Relaxed structures: UFe5Si3

In UFe5Si3, one Si atom in 12 (8-fold site) was replaced by Ge, As or In. All runs used one cell of 36 atoms, in which the atoms and the lattice relaxed.

Ge substituting for Si (8-fold site) in UFe5Si3 (P4/mmm), 1 in 12, spin-polarized, relaxed in PBEsol (doubtful):
{"group": "I4/mmm", "cell": {"a": 7.758, "c": 14.939}, "sites": [["Fe", "8h", 0.2493, 0.2493, 0.5], ["Fe", "16n", 0, 0.2493, 0.406], ["Fe", "16n", 0, 0.2538, 0.095], ["Ge", "2a", 0, 0, 0], ["Si", "2b", 0, 0, 0.5], ["Si", "4c", 0, 0.5, 0], ["Si", "16m", 0.2498, 0.2498, 0.3288], ["U", "4d", 0, 0.5, 0.25], ["U", "4e", 0, 0, 0.2508]]}

As substituting for Si (8-fold site) in UFe5Si3 (P4/mmm), 1 in 12, spin-polarized, relaxed in PBEsol (doubtful):
{"group": "I4/mmm", "cell": {"a": 7.754, "c": 14.956}, "sites": [["As", "2a", 0, 0, 0], ["Fe", "8h", 0.2457, 0.2457, 0.5], ["Fe", "16n", 0, 0.2498, 0.405], ["Fe", "16n", 0, 0.2516, 0.0929], ["Si", "2b", 0, 0, 0.5], ["Si", "4c", 0, 0.5, 0], ["Si", "16m", 0.2477, 0.2477, 0.1712], ["U", "4d", 0, 0.5, 0.25], ["U", "4e", 0, 0, 0.2557]]}

In substituting for Si (8-fold site) in UFe5Si3 (P4/mmm), 1 in 12, spin-polarized, relaxed in PBEsol (doubtful):
{"group": "I4/mmm", "cell": {"a": 7.808, "c": 14.976}, "sites": [["Fe", "8h", 0.2499, 0.2499, 0], ["Fe", "16n", 0, 0.2474, 0.407], ["Fe", "16n", 0, 0.2645, 0.0996], ["In", "2a", 0, 0, 0], ["Si", "2b", 0, 0, 0.5], ["Si", "4c", 0, 0.5, 0], ["Si", "16m", 0.2465, 0.2465, 0.3286], ["U", "4d", 0, 0.5, 0.25], ["U", "4e", 0, 0, 0.246]]}
